Relaxed structures: GaAl3As4

Shear strain was applied to GaAl3As4 between [001] and [010]. The strain is the decrease of the right angle between them, in hundredths of a radian. Indices refer to the conventional cell of the ordered crystal (Cm). On the hexagonal axes of the simpler crystal in which Al and Ga aren't told apart, [001] is of the type <10-10> and [010] is of the type <11-20>. Only the atoms relaxed in the strained cells.

GaAl3As4 (Cm), +1.5% shear strain between [001] and [010], relaxed in r2SCAN (VASP):
8
Lattice="-0.03 -4.0039 0 6.9303 0.052 0.0003 3.4782 2.0279 6.5889" pbc="T T T"
Al 2.282 -3.985 0
As 1.138 -1.98 0.819
As 4.622 0.049 0.822
Ga 8.067 -1.944 3.286
Al 4.623 0.032 3.284
As 5.754 -1.972 4.122
As 2.313 0.004 4.119
Al 9.236 0.072 6.584

GaAl3As4 (Cm), +1.5% shear strain between [001] and [010], relaxed in LDA (VASP):
8
Lattice="-0.0298 -3.977 0 6.883 0.0516 0 3.4542 2.0143 6.5432" pbc="T T T"
Al 2.267 -3.958 0.003
As 1.129 -1.966 0.819
As 4.592 0.049 0.817
Ga 8.011 -1.931 3.261
Al 4.592 0.032 3.263
As 5.722 -1.96 4.093
As 2.29 0.003 4.083
Al 9.172 0.071 6.536

GaAl3As4 (Cm), +3% shear strain between [001] and [010], relaxed in r2SCAN (VASP):
8
Lattice="-0.0601 -4.0039 0 6.9303 0.1039 0.0003 3.4932 2.0539 6.5889" pbc="T T T"
Al 2.251 -3.965 0
As 1.122 -1.957 0.819
As 4.621 0.097 0.822
Ga 8.052 -1.886 3.286
Al 4.623 0.065 3.284
As 5.74 -1.942 4.122
As 2.314 0.007 4.119
Al 9.235 0.143 6.584

GaAl3As4 (Cm), +3% shear strain between [001] and [010], relaxed in LDA (VASP):
8
Lattice="-0.0597 -3.977 0 6.883 0.1032 0 3.4692 2.0401 6.5432" pbc="T T T"
Al 2.236 -3.938 0.002
As 1.114 -1.942 0.82
As 4.591 0.099 0.817
Ga 7.996 -1.874 3.261
Al 4.592 0.064 3.263
As 5.708 -1.931 4.093
As 2.29 0.005 4.083
Al 9.172 0.143 6.536

GaAl3As4 (Cm), +4.5% shear strain between [001] and [010], relaxed in r2SCAN (VASP):
8
Lattice="-0.0901 -4.0039 0 6.9303 0.1559 0.0003 3.5082 2.0798 6.5889" pbc="T T T"
Al 2.221 -3.945 0
As 1.107 -1.934 0.818
As 4.62 0.146 0.823
Ga 8.038 -1.829 3.285
Al 4.624 0.097 3.285
As 5.726 -1.913 4.122
As 2.314 0.01 4.119
Al 9.235 0.215 6.585

GaAl3As4 (Cm), +4.5% shear strain between [001] and [010], relaxed in LDA (VASP):
8
Lattice="-0.0895 -3.977 0 6.883 0.1549 0 3.4841 2.0659 6.5432" pbc="T T T"
Al 2.206 -3.917 0.002
As 1.097 -1.918 0.819
As 4.59 0.149 0.817
Ga 7.982 -1.818 3.261
Al 4.593 0.095 3.263
As 5.694 -1.902 4.093
As 2.292 0.006 4.083
Al 9.171 0.215 6.536
